Computed properties of Al2In6P2Sb5As (Cm)

This crystal was derived from AlB3PAs3 (Pm; itself made from BAs by substitution) by replacing 83.3% of the As by Sb in an ordered pattern, then replacing B by In.

How was it computed?
We optimised the atoms and lattice with plane-wave r2SCAN in VASP, keeping the symmetry. We then ran the hybrid HSE06 (VASP) on the result. For comparison we relaxed it with PBEsol (VASP).

Computing times, on virtual CPUs of a shared Intel Xeon server
Method | k-points | One run
r2SCAN (VASP) | 4×4×4 | not given
r2SCAN (GPAW) | 4×4×4 | 22 min on 8 CPUs
PBEsol (VASP) | 4×4×4 | not given
MS-B86bl (VASP) | 4×4×4 | not given
M06-SX (VASP) | 2×2×2 | not given
HSE06 (VASP) | 4×4×4 | not given
One run is the wall time to compute the 16-atom cell from scratch, at fixed geometry with those k-points, plus any analysis of its bands, orbitals and charges, which differs between methods. HSE06 (VASP) takes its exact exchange from every second k-point along each axis.

Spin-orbit coupling is left out of the properties listed below, though the crystal holds Sb. The formation energy's elemental references include orthorhombic P.

Where are the atoms?
Monoclinic, Cm (No. 8), with a = 14.503 Å, b = 8.770 Å, c = 10.511 Å, β = 133.6°
In 4b (0.2842, 0.252, 0.1826), 2a (0.5107, 0, 0.6546), 2a (0.0146, 0, 0.6485), 2a (0.5888, 0, 0.3378), 2a (0.1005, 0, 0.3427)
Al 4b (0.3562, 0.238, 0.8250)
P 2a (0.4109, 0, 0.3364), 2a (0.9185, 0, 0.3342)
Sb 4b (0.0775, 0.254, 0.1591), 4b (0.1762, 0.250, 0.8331), 2a (0.8343, 0, 0.6738)
As 2a (0.3335, 0, 0.6723)

Al has 1 As at 2.51 and 3 Sb at 2.67 to 2.69 Å.

What is known of its stability?
At 0 K, the machine-learned potential PET-OMAD-S finds no imaginary vibration at the zone centre.

What does the calculation predict?
Property | Method and value
Band gap (eV) | r2SCAN gives 0.35, HSE06 gives 0.65, PBEsol gives 0.00
Formation energy (eV/atom) | r2SCAN gives −0.274, PBEsol gives −0.111
Volume per atom (Å³) | r2SCAN gives 30.27, PBEsol gives 29.89
Harmonic-mean electron mass (m_e) | r2SCAN gives 0.048
Harmonic-mean hole mass (m_e) | r2SCAN gives 0.11

In r2SCAN the gap is direct; the valence edge is mainly Sb p.